Relaxed structures: MgIn2S4

In MgIn2S4, every Mg atom was replaced by Ni, Zn or Cd. Each began in the structure of MgIn2S4, and the atoms and the lattice relaxed within its symmetry.

CdIn2S4 (Fd-3m), held on the lattice of MgIn2S4, relaxed in PBEsol (GPAW):
{"group": "Fd-3m", "origin": 2, "cell": {"a": 10.752}, "sites": [["Cd", "8b", 0.125, 0.125, 0.625], ["In", "16c", 0, 0, 0], ["S", "32e", 0.0089, 0.0089, 0.2411]]}
